Relaxed structures: NdS

One point defect at a time was put into NdS: S vacancy; Nd vacancy; Nd interstitial. The perfect cell has 32 atoms. Its lattice was held, and the atoms relaxed.

NdS (Fm-3m), spin-polarized, relaxed in PBEsol:
{"group": "Fm-3m", "cell": {"a": 5.674}, "sites": [["Nd", "4a", 0, 0, 0], ["S", "4b", 0, 0, 0.5]]}

A neutral S vacancy in NdS (Fm-3m), 32-atom cell, spin-polarized, relaxed in PBEsol:
{"group": "Im-3m", "cell": {"a": 11.348}, "sites": [["Nd", "8c", 0.25, 0.25, 0.25], ["Nd", "12d", 0, 0.25, 0.5], ["Nd", "12e", 0, 0, 0.2527], ["S", "6b", 0, 0, 0.5], ["S", "24h", 0, 0.2497, 0.2497]]}

A neutral Nd vacancy in NdS (Fm-3m), 32-atom cell, spin-polarized, relaxed in PBEsol:
{"group": "Im-3m", "cell": {"a": 11.348}, "sites": [["Nd", "6b", 0, 0, 0.5], ["Nd", "24h", 0, 0.2485, 0.2485], ["S", "8c", 0.25, 0.25, 0.25], ["S", "12d", 0, 0.25, 0.5], ["S", "12e", 0, 0, 0.2509]]}
